Relaxed structures: PdCu3

In PdCu3, a fraction x of the Pd atoms was replaced by Li. Every composition used one cell of 12 atoms with 3 of these sites, and the atoms and the lattice relaxed.

PdCu3 (R-3m), relaxed in PBEsol (our DFT code):
{"group": "R-3m", "cell": {"a": 5.166, "c": 6.333}, "sites": [["Cu", "9e", 0, 0.5, 0], ["Pd", "3a", 0, 0, 0]]}

PdCu3 (R-3m), relaxed in r2SCAN (our DFT code):
{"group": "R-3m", "cell": {"a": 5.19, "c": 6.369}, "sites": [["Cu", "9e", 0, 0.5, 0], ["Pd", "3a", 0, 0, 0]]}

PdCu3 (R-3m), relaxed in mBEEF (VASP):
{"group": "R-3m", "cell": {"a": 5.184, "c": 6.332}, "sites": [["Cu", "9e", 0, 0.5, 0], ["Pd", "3a", 0, 0, 0]]}

PdCu3 (R-3m), relaxed in HISS (our DFT code):
{"group": "R-3m", "cell": {"a": 5.246, "c": 6.441}, "sites": [["Cu", "9e", 0, 0.5, 0], ["Pd", "3a", 0, 0, 0]]}

PdCu3 (R-3m), relaxed in HSE06 (our DFT code):
{"group": "R-3m", "cell": {"a": 5.247, "c": 6.443}, "sites": [["Cu", "9e", 0, 0.5, 0], ["Pd", "3a", 0, 0, 0]]}

PdCu3 (R-3m), relaxed in LDA (SIESTA):
{"group": "R-3m", "cell": {"a": 5.098, "c": 6.248}, "sites": [["Cu", "9e", 0, 0.5, 0], ["Pd", "3a", 0, 0, 0]]}

LiPd2Cu9 (P-3m1), relaxed in mBEEF (VASP):
{"group": "P-3m1", "cell": {"a": 5.154, "c": 6.304}, "sites": [["Cu", "3e", 0, 0.5, 0], ["Cu", "6i", 0.165, 0.3299, 0.3326], ["Li", "1a", 0, 0, 0], ["Pd", "2d", "1/3", "2/3", 0.6716]]}

LiPd2Cu9 (P-3m1), relaxed in HISS (our DFT code):
{"group": "P-3m1", "cell": {"a": 5.229, "c": 6.419}, "sites": [["Cu", "3e", 0, 0.5, 0], ["Cu", "6i", 0.1665, 0.333, 0.3332], ["Li", "1a", 0, 0, 0], ["Pd", "2d", "1/3", "2/3", 0.6714]]}

LiPd2Cu9 (P-3m1), relaxed in HSE06 (our DFT code):
{"group": "P-3m1", "cell": {"a": 5.228, "c": 6.419}, "sites": [["Cu", "3e", 0, 0.5, 0], ["Cu", "6i", 0.1664, 0.3328, 0.333], ["Li", "1a", 0, 0, 0], ["Pd", "2d", "1/3", "2/3", 0.6716]]}

LiPd2Cu9 (P-3m1), relaxed in LDA (SIESTA):
{"group": "P-3m1", "cell": {"a": 5.069, "c": 6.211}, "sites": [["Cu", "3e", 0, 0.5, 0], ["Cu", "6i", 0.1657, 0.3314, 0.3312], ["Li", "1a", 0, 0, 0], ["Pd", "2d", "1/3", "2/3", 0.67]]}

Li2PdCu9 (P-3m1), relaxed in r2SCAN (our DFT code):
{"group": "P-3m1", "cell": {"a": 5.126, "c": 6.271}, "sites": [["Cu", "3f", 0, 0.5, 0.5], ["Cu", "6i", 0.1684, 0.3367, 0.8376], ["Li", "2d", "1/3", "2/3", 0.1696], ["Pd", "1b", 0, 0, 0.5]]}

Li2PdCu9 (P-3m1), relaxed in LDA (SIESTA):
{"group": "P-3m1", "cell": {"a": 5.032, "c": 6.155}, "sites": [["Cu", "3f", 0, 0.5, 0.5], ["Cu", "6i", 0.1683, 0.3366, 0.8374], ["Li", "2d", "1/3", "2/3", 0.1699], ["Pd", "1b", 0, 0, 0.5]]}

LiCu3 (R-3m), relaxed in PBEsol (our DFT code):
{"group": "R-3m", "cell": {"a": 5.057, "c": 6.169}, "sites": [["Cu", "9e", 0, 0.5, 0], ["Li", "3a", 0, 0, 0]]}

LiCu3 (R-3m), relaxed in mBEEF (VASP):
{"group": "R-3m", "cell": {"a": 5.057, "c": 6.216}, "sites": [["Cu", "9e", 0, 0.5, 0], ["Li", "3a", 0, 0, 0]]}

LiCu3 (R-3m), relaxed in LDA (SIESTA):
{"group": "R-3m", "cell": {"a": 4.984, "c": 6.085}, "sites": [["Cu", "9e", 0, 0.5, 0], ["Li", "3a", 0, 0, 0]]}
